Relaxed structures: Cd3ZnSe4

One point defect at a time was put into Cd3ZnSe4: Se vacancy (site 1 of 4); Cd vacancy (site 3 of 3). The perfect cell has 32 atoms. Its lattice was held, and the atoms relaxed.

A neutral Se vacancy (site 1 of 4) in Cd3ZnSe4 (Pm), 32-atom cell, relaxed in r2SCAN:
31
Lattice="-6.9545 0 -7.38 6.9643 0 -7.3892 -6.9594 -8.4764 0.0046" pbc="T T T"
Zn -0.086 0 -13.65
Se -2.452 -4.229 -13.538
Se -6.208 -6.397 -12.465
Cd -3.541 -6.342 -12.383
Cd -3.358 -2.032 -12.328
Se -2.725 -6.406 -9.864
Se -2.404 -2.072 -9.853
Cd -6.636 -6.894 -9.754
Se -9.364 -6.404 -9.849
Cd 0.323 -1.582 -9.759
Cd 2.801 0 -8.855
Cd -3.485 0 -8.654
Cd -3.448 -4.187 -8.614
Se -6.117 -4.426 -8.511
Se 0.843 -4.05 -8.515
Se 4.341 0 -6.444
Zn -6.95 -4.244 -6.175
Se -2.457 -4.247 -6.154
Zn 0.009 -4.233 -6.18
Se -2.439 0 -6.158
Zn -0.132 0 -5.493
Se -6.213 -2.079 -5.081
Cd -3.546 -2.135 -4.999
Cd -3.363 -6.444 -4.943
Se -6.1 -6.329 -4.945
Se 0.859 -2.148 -4.95
Se -2.73 -2.07 -2.479
Cd -7.021 -6.242 -2.383
Cd -0.062 -2.234 -2.388
Cd -3.453 -4.29 -1.229
Se 0.824 0 -1.174

A neutral Se vacancy (site 1 of 4) in Cd3ZnSe4 (Pm), 32-atom cell, relaxed in PBEsol:
31
Lattice="-6.9014 0 -7.3176 6.9092 0 -7.325 -6.9053 -8.4125 0.0037" pbc="T T T"
Zn -0.091 0 -13.532
Se -2.44 -4.197 -13.419
Se -6.164 -6.352 -12.354
Cd -3.517 -6.295 -12.273
Cd -3.331 -2.012 -12.219
Se -9.278 -6.355 -9.764
Se -2.71 -6.36 -9.771
Se -2.373 -2.058 -9.767
Cd -6.575 -6.844 -9.672
Cd 0.33 -1.568 -9.676
Cd 2.764 0 -8.785
Cd -3.456 0 -8.585
Cd -3.424 -4.15 -8.539
Se 0.834 -4.02 -8.45
Se -6.071 -4.393 -8.447
Se 4.297 0 -6.402
Zn -6.895 -4.213 -6.121
Se -2.444 -4.216 -6.098
Zn 0.011 -4.199 -6.125
Se -2.433 0 -6.105
Zn -0.128 0 -5.456
Se -6.168 -2.061 -5.033
Cd -3.521 -2.117 -4.952
Cd -3.335 -6.401 -4.898
Se -6.046 -6.274 -4.9
Se 0.86 -2.138 -4.904
Se -2.714 -2.052 -2.45
Cd -6.969 -6.2 -2.369
Cd -0.064 -2.213 -2.372
Cd -3.428 -4.262 -1.218
Se 0.819 0 -1.168

A neutral Cd vacancy (site 3 of 3) in Cd3ZnSe4 (Pm), 32-atom cell, relaxed in r2SCAN:
31
Lattice="-6.9545 0 -7.38 6.9643 0 -7.3892 -6.9594 -8.4764 0.0046" pbc="T T T"
Zn -6.933 -8.403 -13.507
Se -2.473 -4.413 -13.392
Se -6.08 -6.357 -12.437
Cd -3.465 -2.202 -12.375
Se -2.711 -6.357 -10.132
Cd -6.919 -6.357 -9.94
Cd 0.026 -2.105 -9.861
Se -9.591 -6.357 -9.839
Se -2.646 -2.087 -9.833
Cd -3.431 -8.381 -8.642
Cd -3.431 -4.333 -8.642
Se -6.112 -8.459 -8.473
Se -6.112 -4.256 -8.473
Se 0.827 -4.252 -8.488
Cd -10.417 -8.448 -8.425
Zn -7.01 -4.232 -6.151
Se -2.466 -4.226 -6.162
Zn -0.051 -0.006 -6.156
Se 4.493 -0.012 -6.167
Zn 0.021 -4.311 -6.127
Se -9.437 -8.302 -6.003
Se -6.162 -2.104 -5.051
Se 0.797 -2.134 -5.055
Se -6.154 -6.357 -5.038
Cd -3.507 -6.357 -4.956
Cd -3.469 -2.036 -4.991
Cd -7.056 -6.357 -2.485
Cd 0.021 -2.133 -2.477
Se -2.651 -2.151 -2.449
Se -6.138 -8.463 -1.099
Cd -3.463 -4.267 -1.045

A neutral Cd vacancy (site 3 of 3) in Cd3ZnSe4 (Pm), 32-atom cell, relaxed in PBEsol:
31
Lattice="-6.9014 0 -7.3176 6.9092 0 -7.325 -6.9053 -8.4125 0.0037" pbc="T T T"
Zn -6.878 -8.333 -13.383
Se -2.474 -4.411 -13.253
Se -5.99 -6.309 -12.325
Cd -3.433 -2.186 -12.274
Se -2.702 -6.309 -10.105
Cd -6.871 -6.309 -9.862
Se -9.519 -6.309 -9.752
Cd 0.026 -2.087 -9.776
Se -2.625 -2.071 -9.744
Cd -3.397 -8.302 -8.581
Cd -3.397 -4.317 -8.581
Se -6.06 -8.391 -8.406
Se -6.06 -4.228 -8.406
Se 0.819 -4.222 -8.418
Cd -10.336 -8.386 -8.343
Zn 0.023 -4.285 -6.066
Zn -6.966 -4.197 -6.099
Se -2.451 -4.198 -6.112
Zn -0.061 -0.009 -6.102
Se 4.454 -0.008 -6.116
Se -9.383 -8.208 -5.928
Se -6.112 -6.309 -4.995
Se -6.112 -2.088 -5.008
Se 0.793 -2.118 -5.012
Cd -3.437 -2.02 -4.952
Cd -3.485 -6.309 -4.913
Cd -7.014 -6.309 -2.463
Cd 0.022 -2.119 -2.455
Se -2.629 -2.136 -2.423
Se -6.09 -8.396 -1.093
Cd -3.434 -4.232 -1.025
